Fe2CoPt6Ni3 (C2/m)

Fe2CoPt6Ni3 was derived from FePt2Ni (P4/mmm) by replacing 33.3% of the Fe by Co in an ordered pattern.

How was it computed?
The DFT code relaxed the cell in r2SCAN, with the DFT code's soft PAW datasets, plane waves to 500 eV, Gaussian smearing of 0.1 eV. A copy was also relaxed with the hybrid HSE06 and PBEsol.

Computing times, on virtual CPUs of a shared AMD EPYC server
Method | k-points | One run
r2SCAN | 7×7×5 | 3.9 min on 2 CPUs
PBEsol | 7×7×5 | 1.7 min on 2 CPUs
r2SCAN+rVV10 | 7×7×5 | 2.5 min on 2 CPUs
HSE06 | 7×7×5 | 4.5 min on 16 CPUs
PBEsol+DMFT (w2dynamics) | 8×8×6 | not given
One run is the wall time to compute the 12-atom cell from scratch, at fixed geometry with those k-points, plus any analysis of its bands, orbitals and charges, which differs between methods. DMFT's k-points and times are for primitive cells, which can have fewer atoms, and one run covers its bands and all the iterations of its loop.

r2SCAN tends to overstate a metal's moments. HSE06 tends to make a metal's bands too wide and its moments too large, so a GGA is often nearer to measurement. The density of states is a broadened average over interpolated bands, and can be 20% or more from the value at the Fermi level itself. Bulk Fe2CoPt6Ni3 was computed with parallel spins. At its relaxed geometry under PBEsol, the lower of two antiparallel starts ends within 15 meV per magnetic atom, so the true order is left open.

Where are the atoms?
data_Fe2CoPt6Ni3
_symmetry_space_group_name_H-M 'C2/m'
_symmetry_Int_Tables_number 12
_cell_length_a 9.052
_cell_length_b 5.464
_cell_length_c 6.543
_cell_angle_alpha 90
_cell_angle_beta 93.75
_cell_angle_gamma 90
loop_
_atom_site_label
_atom_site_fract_x
_atom_site_fract_y
_atom_site_fract_z
Co1 0 0 0
Fe1 0.3325 0 0.3375
Ni1 0.1671 0 0.6667
Ni2 0 0.5 0
Pt1 0.25 0.25 0
Pt2 0.0827 0.2504 0.3334

What does the calculation predict?
Property | r2SCAN | HSE06 | PBEsol
Formation energy (eV/atom) | −0.254 | −0.499 | −0.143
Spin moment per atom (μB) | 1.17 | 1.27 | 1.06
Volume per atom (Å³) | 13.45 | 13.79 | 13.10
Bulk modulus (GPa) | n/a | n/a | 245
Density of states within 0.4 eV of E_F (states/eV per atom) | 0.65 | 0.27 | 1.08

It has no band gap in r2SCAN. It has none in HSE06 either. Dynamical mean-field theory (PBEsol+DMFT in w2dynamics; U = 7.3 eV and J = 0.88 eV on Co d; U = 6.6 eV and J = 0.82 eV on Fe d; U = 8.5 eV and J = 0.93 eV on Ni d) describes the paramagnet at 600 K. Such results depend on U and J. The paramagnet is a bad metal, in which d electrons of Fe scatter too strongly to form quasiparticles, so it has no mass enhancement. It has unscreened d moments of up to 2.9 μB.

What is known of its stability?
At 0 K, r2SCAN finds no imaginary vibration at the zone centre.